Tetragonal Fe2CoNi9 from first principles

Fe2CoNi9 was built from Mn2CoNi9 (P4/mmm) by replacing Mn by Fe.

Method
The geometry is from r2SCAN (VASP, 500 eV cutoff) under symmetry constraints. Values from PBEsol (VASP) and the machine-learned potential MACE-MPA-0 follow a separate relaxation.

Computing times, on virtual CPUs of a shared Intel Xeon server
Method | k-points | One run
r2SCAN (VASP) | 9×9×3 | not given
r2SCAN (GPAW) | 9×9×3 | 17 min on 8 CPUs
PBEsol (VASP) | 9×9×3 | not given
MACE-MPA-0 | n/a | under 1 s on 1 CPU
One run is the wall time to compute the 12-atom cell from scratch, at fixed geometry with those k-points, plus any analysis of its bands, orbitals and charges, which differs between methods.

r2SCAN tends to overstate a metal's moments. The spins were started parallel, and another order may lie lower.

Structure
The crystal is tetragonal (P4/mmm). Its primitive cell in JSON:
{"lattice_angstrom": [[3.5124, 0.0, 0.0], [0.0, 3.5124, 0.0], [0.0, 0.0, 10.5066]], "species": ["Fe", "Fe", "Co", "Ni", "Ni", "Ni", "Ni", "Ni", "Ni", "Ni", "Ni", "Ni"], "fractional": [[0.0, 0.0, 0.332], [0.0, 0.0, 0.668], [0.0, 0.0, 0.0], [0.5, 0.5, 0.0], [0.0, 0.5, 0.5], [0.5, 0.0, 0.5], [0.5, 0.5, 0.333], [0.5, 0.5, 0.667], [0.0, 0.5, 0.1663], [0.0, 0.5, 0.8337], [0.5, 0.0, 0.1663], [0.5, 0.0, 0.8337]]}

Properties
Property | r2SCAN | PBEsol | MACE-MPA-0
Formation energy (eV/atom) | −0.080 | −0.041 | −0.051
Spin moment per atom (μB) | 1.21 | 1.04 | n/a
Volume per atom (Å³) | 10.80 | 10.52 | 11.10
Bulk modulus (GPa) | n/a | n/a | 213

It has no band gap in r2SCAN, and the states at the Fermi level are mainly Ni d.

Stability
At 0 K, MACE-MPA-0 finds no imaginary vibration in a supercell of 48 atoms.